Monoclinic Ti2Co7 from first principles

Ti2Co7 was derived from Hf2Co7 (C2/m) by replacing Hf by Ti.

How was it computed?
The geometry is from r2SCAN (500 eV cutoff) under symmetry constraints. Values from PBEsol follow a separate relaxation.

Computing times, on virtual CPUs of a shared AMD EPYC server
Method | k-points | One run
r2SCAN | 9×9×6 | 3.8 min on 2 CPUs
PBEsol | 9×9×6 | 2.9 min on 1 CPU
r2SCAN+rVV10 | 9×9×6 | 92 s on 2 CPUs
PBEsol+DMFT (w2dynamics) | 10×10×10 | not given
One run is the wall time to compute the 9-atom cell from scratch, at fixed geometry with those k-points, plus any analysis of its bands, orbitals and charges, which differs between methods. DMFT's k-points and times are for primitive cells, which can have fewer atoms, and one run covers its bands and all the iterations of its loop.

To within 0.02 Å, the relaxed crystal has the higher symmetry Fmmm. In a test of crystals so near a higher symmetry, about one in twenty had stopped over 1 meV per atom short of its minimum. r2SCAN tends to overstate a metal's moments. Bulk Ti2Co7 was computed with parallel spins. At its relaxed geometry under PBEsol, one antiparallel start ends about 50 meV per magnetic atom higher, and no other order was tried. That test may not hold for r2SCAN, which finds much larger moments.

Where are the atoms?
The crystal is monoclinic (C2/m). Its primitive cell in JSON:
{"lattice_angstrom": [[2.2205, 4.138, 0.0848], [2.2205, -4.138, 0.0848], [-1.9965, 0.0, -5.9481]], "species": ["Co", "Co", "Co", "Co", "Co", "Co", "Co", "Ti", "Ti"], "fractional": [[0.5, 0.5, 0.5], [0.5, 0.0, 0.5], [0.0, 0.5, 0.5], [0.5146, 0.8359, 0.851], [0.4854, 0.1641, 0.149], [0.1641, 0.4854, 0.149], [0.8359, 0.5146, 0.851], [0.1371, 0.1371, 0.7751], [0.8629, 0.8629, 0.2249]]}

What is known of its stability?
At 0 K, PBEsol finds no imaginary vibration at the zone centre.

What does the calculation predict?
Property | Method and value
Formation energy (eV/atom) | PBEsol gives −0.204
Spin moment per atom (μB) | PBEsol gives 0.82
Volume per atom (Å³) | PBEsol gives 11.44

The hybrid HSEsol in a DFT program has no result, as its electronic state failed the program's own checks. The hybrid HSE06 in a DFT program has no result, as its electronic state failed the program's own checks. Dynamical mean-field theory (PBEsol+DMFT in w2dynamics; U = 7.3 eV and J = 0.88 eV on Co d; U = 3.7 eV and J = 0.57 eV on Ti d) describes the paramagnet at 600 K. Such results depend on U and J. The paramagnet is a Fermi liquid. It has a mass enhancement of 1.8 and no large unscreened d moment.